Crystal record: MgZnGe2As4 (I-4)

MgZnGe2As4 was modelled from MgGeAs2 (I-42d) by replacing 50% of the Mg by Zn in an ordered pattern.

How was it computed?
HSE06: hybrid DFT (our DFT code), gave the structure
r2SCAN: meta-GGA DFT (our DFT code), relaxed for itself
PET-OMAD-S: machine-learned potential, relaxed for itself

Computing times, on virtual CPUs of a shared AMD EPYC server
Method | k-points | One run
HSE06 (our DFT code) | 5×5×5 | 69 s on 4 CPUs
r2SCAN (our DFT code) | 5×5×5 | 50 s on 1 CPU
r2SCAN-L (VASP) | 5×5×5 | not given
LAK (VASP) | 5×5×5 | not given
HSEsol (our DFT code) | 3×3×3 | 54 s on 1 CPU
PET-OMAD-S | n/a | under 1 s on 1 CPU
One run is the wall time to compute the 8-atom cell from scratch, at fixed geometry with those k-points, plus any analysis of its bands, orbitals and charges, which differs between methods. Semilocal runs correct the energies, forces and stresses of HSEsol (our DFT code) for a coarse k-mesh, and a single run's time leaves them out.

Where are the atoms?
The crystal is tetragonal (I-4). Its primitive cell in POSCAR format:
MgZnGe2As4
1.0
-2.9097 2.9097 5.6136
2.9097 -2.9097 5.6136
2.9097 2.9097 -5.6136
Zn Mg Ge As
1 1 2 4
Direct
0.75 0.25 0.5
0 0 0
0.25 0.75 0.5
0.5 0.5 0
0.6072 0.6145 0.4779
0.3855 0.8634 0.9927
0.1366 0.1294 0.5221
0.8706 0.3928 0.0073

Mg has 4 As at 2.59 Å; Zn has 4 As at 2.50 Å; Ge has 4 As at 2.44 to 2.45 Å.

What is known of its stability?
At 0 K, HSE06 finds no imaginary vibration at the zone centre. Its HSE06 energy of mixing from MgGeAs2 and ZnGeAs2 in the I-42d structure is +10 meV/atom.

What does the calculation predict?
Property | HSE06 | r2SCAN | PET-OMAD-S
Band gap (eV) | 1.13 | 0.78 | n/a
Formation energy (eV/atom) | −0.285 | −0.286 | −0.169
Volume per atom (Å³) | 23.76 | 23.61 | 23.54
Bulk modulus (GPa) | n/a | n/a | 59
Harmonic-mean electron mass (m_e) | n/a | 0.066 | n/a
Harmonic-mean hole mass (m_e) | n/a | 0.14 | n/a

In HSE06 the gap is direct. All-electron LDA in the program FLEUR disagrees on the band gap, giving 0.17 eV. PBEsol in our DFT code disagrees on the band gap, giving 0.31 eV.